Relaxed structures: Sr2HfTiO6

In Sr2HfTiO6, one Hf atom in 4 was replaced by Zr, Nb or Ta. All runs used one cell of 40 atoms, in which the atoms and the lattice relaxed.

Zr substituting for Hf in Sr2HfTiO6 (I4/m), 1 in 4, relaxed in PBEsol (VASP):
{"group": "I4/m", "cell": {"a": 7.927, "c": 16.105}, "sites": [["Hf", "2a", 0, 0, 0], ["Hf", "4d", 0, 0.5, 0.25], ["O", "4e", 0, 0, 0.1277], ["O", "4e", 0, 0, 0.3712], ["O", "8g", 0, 0.5, 0.1221], ["O", "8h", 0.044, 0.7438, 0], ["O", "8h", 0.0447, 0.7422, 0.5], ["O", "16i", 0.0419, 0.2437, 0.2497], ["Sr", "16i", 0.2495, 0.7503, 0.1253], ["Ti", "4c", 0, 0.5, 0], ["Ti", "4e", 0, 0, 0.2497], ["Zr", "2b", 0, 0, 0.5]]}

Ta substituting for Hf in Sr2HfTiO6 (I4/m), 1 in 4, spin-polarized, relaxed in PBEsol (VASP):
{"group": "I4/m", "cell": {"a": 7.913, "c": 16.056}, "sites": [["Hf", "2a", 0, 0, 0], ["Hf", "4d", 0, 0.5, 0.25], ["O", "4e", 0, 0, 0.1283], ["O", "4e", 0, 0, 0.376], ["O", "8g", 0, 0.5, 0.122], ["O", "8h", 0.036, 0.7505, 0.5], ["O", "8h", 0.0373, 0.7435, 0], ["O", "16i", 0.0419, 0.2436, 0.2512], ["Sr", "16i", 0.2493, 0.2496, 0.1252], ["Ta", "2b", 0, 0, 0.5], ["Ti", "4c", 0, 0.5, 0], ["Ti", "4e", 0, 0, 0.2497]]}
